Relaxed structures: MgPb3Sn2Se6

The amount of Bi in MgPb3Sn2Se6 was varied, by putting it in place of one Pb atom (site 2 of 3) in cells of 36 and 24 atoms. In each cell the atoms and the lattice relaxed.

MgPb3Sn2Se6 (P3m1), relaxed in BEEF-vdW (VASP):
{"group": "P3m1", "cell": {"a": 4.31, "c": 21.314}, "sites": [["Mg", "1a", 0, 0, 0.001], ["Pb", "1b", "1/3", "2/3", 0.1593], ["Pb", "1b", "1/3", "2/3", 0.6684], ["Pb", "1c", "2/3", "1/3", 0.8431], ["Se", "1a", 0, 0, 0.2474], ["Se", "1a", 0, 0, 0.756], ["Se", "1b", "1/3", "2/3", 0.414], ["Se", "1b", "1/3", "2/3", 0.9338], ["Se", "1c", "2/3", "1/3", 0.0691], ["Se", "1c", "2/3", "1/3", 0.5804], ["Sn", "1a", 0, 0, 0.4973], ["Sn", "1c", "2/3", "1/3", 0.3303]]}

MgPb3Sn2Se6 (P3m1), relaxed in LDA (SIESTA):
{"group": "P3m1", "cell": {"a": 4.202, "c": 20.678}, "sites": [["Mg", "1a", 0, 0, 0.0011], ["Pb", "1b", "1/3", "2/3", 0.1598], ["Pb", "1b", "1/3", "2/3", 0.6683], ["Pb", "1c", "2/3", "1/3", 0.8427], ["Se", "1a", 0, 0, 0.2475], ["Se", "1a", 0, 0, 0.7556], ["Se", "1b", "1/3", "2/3", 0.4141], ["Se", "1b", "1/3", "2/3", 0.9326], ["Se", "1c", "2/3", "1/3", 0.0699], ["Se", "1c", "2/3", "1/3", 0.5803], ["Sn", "1a", 0, 0, 0.4975], ["Sn", "1c", "2/3", "1/3", 0.3305]]}

Bi substituting for Pb (site 2 of 3) in MgPb3Sn2Se6 (P3m1), 11.1% Bi, relaxed in r2SCAN (VASP) (doubtful: the k-mesh, or the interpolation on it, may be too coarse):
{"group": "P31m", "cell": {"a": 7.279, "c": 21.341}, "sites": [["Bi", "1a", 0, 0, 0.3343], ["Mg", "3c", 0, 0.3339, 0.9995], ["Pb", "1a", 0, 0, 0.8414], ["Pb", "2b", "1/3", "2/3", 0.3319], ["Pb", "2b", "1/3", "2/3", 0.8415], ["Pb", "3c", 0, 0.6663, 0.1571], ["Se", "1a", 0, 0, 0.0664], ["Se", "1a", 0, 0, 0.583], ["Se", "2b", "1/3", "2/3", 0.0651], ["Se", "2b", "1/3", "2/3", 0.5859], ["Se", "3c", 0, 0.3266, 0.2442], ["Se", "3c", 0, 0.3346, 0.7518], ["Se", "3c", 0, 0.6682, 0.9301], ["Se", "3c", 0, 0.6771, 0.4168], ["Sn", "3c", 0, 0.3322, 0.5047], ["Sn", "3c", 0, 0.664, 0.6711]]}

Bi substituting for Pb (site 2 of 3) in MgPb3Sn2Se6 (P3m1), 11.1% Bi, relaxed in PBEsol (VASP) (doubtful: the k-mesh, or the interpolation on it, may be too coarse):
{"group": "P31m", "cell": {"a": 7.211, "c": 21.051}, "sites": [["Bi", "1a", 0, 0, 0.3333], ["Mg", "3c", 0, 0.3337, 0.9984], ["Pb", "1a", 0, 0, 0.8398], ["Pb", "2b", "1/3", "2/3", 0.3322], ["Pb", "2b", "1/3", "2/3", 0.8404], ["Pb", "3c", 0, 0.6657, 0.1568], ["Se", "1a", 0, 0, 0.0672], ["Se", "1a", 0, 0, 0.5849], ["Se", "2b", "1/3", "2/3", 0.0661], ["Se", "2b", "1/3", "2/3", 0.586], ["Se", "3c", 0, 0.3264, 0.2452], ["Se", "3c", 0, 0.3333, 0.752], ["Se", "3c", 0, 0.6673, 0.9304], ["Se", "3c", 0, 0.6747, 0.4184], ["Sn", "3c", 0, 0.3341, 0.504], ["Sn", "3c", 0, 0.6663, 0.6699]]}

Bi substituting for Pb (site 2 of 3) in MgPb3Sn2Se6 (P3m1), 11.1% Bi, relaxed in BEEF-vdW (VASP) (doubtful: the k-mesh, or the interpolation on it, may be too coarse):
{"group": "P31m", "cell": {"a": 7.405, "c": 21.649}, "sites": [["Bi", "1a", 0, 0, 0.3342], ["Mg", "3c", 0, 0.3343, 0.0002], ["Pb", "1a", 0, 0, 0.8425], ["Pb", "2b", "1/3", "2/3", 0.3313], ["Pb", "2b", "1/3", "2/3", 0.8427], ["Pb", "3c", 0, 0.6668, 0.1571], ["Se", "1a", 0, 0, 0.0655], ["Se", "1a", 0, 0, 0.5828], ["Se", "2b", "1/3", "2/3", 0.0644], ["Se", "2b", "1/3", "2/3", 0.5853], ["Se", "3c", 0, 0.3261, 0.2433], ["Se", "3c", 0, 0.3344, 0.7525], ["Se", "3c", 0, 0.6682, 0.9308], ["Se", "3c", 0, 0.6777, 0.4151], ["Sn", "3c", 0, 0.3314, 0.5049], ["Sn", "3c", 0, 0.6636, 0.6721]]}

Bi substituting for Pb (site 2 of 3) in MgPb3Sn2Se6 (P3m1), 11.1% Bi, relaxed in HSE06 (VASP):
{"group": "P31m", "cell": {"a": 7.308, "c": 21.094}, "sites": [["Bi", "1a", 0, 0, 0.3346], ["Mg", "3c", 0, 0.3338, 0.9997], ["Pb", "1a", 0, 0, 0.8419], ["Pb", "2b", "1/3", "2/3", 0.3318], ["Pb", "2b", "1/3", "2/3", 0.8413], ["Pb", "3c", 0, 0.6664, 0.1575], ["Se", "1a", 0, 0, 0.0677], ["Se", "1a", 0, 0, 0.5812], ["Se", "2b", "1/3", "2/3", 0.0656], ["Se", "2b", "1/3", "2/3", 0.5858], ["Se", "3c", 0, 0.3259, 0.2448], ["Se", "3c", 0, 0.3359, 0.7514], ["Se", "3c", 0, 0.6694, 0.9298], ["Se", "3c", 0, 0.6785, 0.4162], ["Sn", "3c", 0, 0.332, 0.5047], ["Sn", "3c", 0, 0.6637, 0.6711]]}

Bi substituting for Pb (site 2 of 3) in MgPb3Sn2Se6 (P3m1), 11.1% Bi, relaxed in LDA (SIESTA) (doubtful: the k-mesh, or the interpolation on it, may be too coarse):
{"group": "P31m", "cell": {"a": 7.215, "c": 21.017}, "sites": [["Bi", "1a", 0, 0, 0.3325], ["Mg", "3c", 0, 0.3336, 0.9985], ["Pb", "1a", 0, 0, 0.8406], ["Pb", "2b", "1/3", "2/3", 0.3314], ["Pb", "2b", "1/3", "2/3", 0.841], ["Pb", "3c", 0, 0.6658, 0.1564], ["Se", "1a", 0, 0, 0.0672], ["Se", "1a", 0, 0, 0.5851], ["Se", "2b", "1/3", "2/3", 0.0664], ["Se", "2b", "1/3", "2/3", 0.5863], ["Se", "3c", 0, 0.3276, 0.2444], ["Se", "3c", 0, 0.3334, 0.7531], ["Se", "3c", 0, 0.6672, 0.9306], ["Se", "3c", 0, 0.6736, 0.4178], ["Sn", "3c", 0, 0.3343, 0.5036], ["Sn", "3c", 0, 0.6664, 0.6704]]}

Bi substituting for Pb (site 2 of 3) in MgPb3Sn2Se6 (P3m1), 16.7% Bi, relaxed in r2SCAN (VASP):
24
Lattice="4.249 0 0 -2.1245 3.6798 0 0 0 41.9565" pbc="T T T"
Se 2.125 1.227 1.536
Pb 0 2.453 3.305
Se 0 0 5.294
Sn 2.125 1.227 6.875
Se 0 2.453 8.82
Sn 0 0 10.364
Se 2.125 1.227 12.367
Bi 0 2.453 14.011
Se 0 0 15.743
Pb 2.125 1.227 17.712
Se 0 2.453 19.507
Mg 0 0 21.046
Se 2.125 1.227 22.395
Pb 0 2.453 24.351
Se 0 0 26.16
Sn 2.125 1.227 27.912
Se 0 2.453 29.642
Sn 0 0 31.381
Se 2.125 1.227 33.125
Pb 0 2.453 34.946
Se 0 0 36.838
Pb 2.125 1.227 38.608
Se 0 2.453 40.606
Mg 0 0 41.912

Bi substituting for Pb (site 2 of 3) in MgPb3Sn2Se6 (P3m1), 16.7% Bi, relaxed in PBEsol (VASP):
24
Lattice="4.2102 0 0 -2.1051 3.6461 0 0 0 41.3353" pbc="T T T"
Se 2.105 1.215 1.511
Pb 0 2.431 3.282
Se 0 0 5.208
Sn 2.105 1.215 6.792
Se 0 2.431 8.657
Sn 0 0 10.217
Se 2.105 1.215 12.119
Bi 0 2.431 13.787
Se 0 0 15.486
Pb 2.105 1.215 17.445
Se 0 2.431 19.199
Mg 0 0 20.745
Se 2.105 1.215 22.068
Pb 0 2.431 24.005
Se 0 0 25.781
Sn 2.105 1.215 27.514
Se 0 2.431 29.206
Sn 0 0 30.935
Se 2.105 1.215 32.631
Pb 0 2.431 34.454
Se 0 0 36.283
Pb 2.105 1.215 38.058
Se 0 2.431 39.985
Mg 0 0 41.324

Bi substituting for Pb (site 2 of 3) in MgPb3Sn2Se6 (P3m1), 16.7% Bi, relaxed in BEEF-vdW (VASP):
24
Lattice="4.315 0 0 -2.1575 3.7369 0 0 0 42.6814" pbc="T T T"
Se 2.157 1.246 1.54
Pb 0 2.491 3.327
Se 0 0 5.364
Sn 2.157 1.246 6.968
Se 0 2.491 8.982
Sn 0 0 10.546
Se 2.157 1.246 12.634
Bi 0 2.491 14.286
Se 0 0 16.042
Pb 2.157 1.246 18.041
Se 0 2.491 19.869
Mg 0 0 21.413
Se 2.157 1.246 22.776
Pb 0 2.491 24.759
Se 0 0 26.597
Sn 2.157 1.246 28.38
Se 0 2.491 30.154
Sn 0 0 31.919
Se 2.157 1.246 33.713
Pb 0 2.491 35.546
Se 0 0 37.481
Pb 2.157 1.246 39.263
Se 0 2.491 41.312
Mg 0 0 42.607

Bi substituting for Pb (site 2 of 3) in MgPb3Sn2Se6 (P3m1), 16.7% Bi, relaxed in LDA (SIESTA):
24
Lattice="4.2125 0 0 -2.1063 3.6481 0 0 0 41.2825" pbc="T T T"
Se 2.106 1.216 1.495
Pb 0 2.432 3.269
Se 0 0 5.169
Sn 2.106 1.216 6.772
Se 0 2.432 8.631
Sn 0 0 10.207
Se 2.106 1.216 12.103
Bi 0 2.432 13.781
Se 0 0 15.491
Pb 2.106 1.216 17.427
Se 0 2.432 19.18
Mg 0 0 20.709
Se 2.106 1.216 22.04
Pb 0 2.432 23.957
Se 0 0 25.727
Sn 2.106 1.216 27.471
Se 0 2.432 29.172
Sn 0 0 30.911
Se 2.106 1.216 32.617
Pb 0 2.432 34.431
Se 0 0 36.25
Pb 2.106 1.216 38.022
Se 0 2.432 39.926
Mg 0 0 41.274
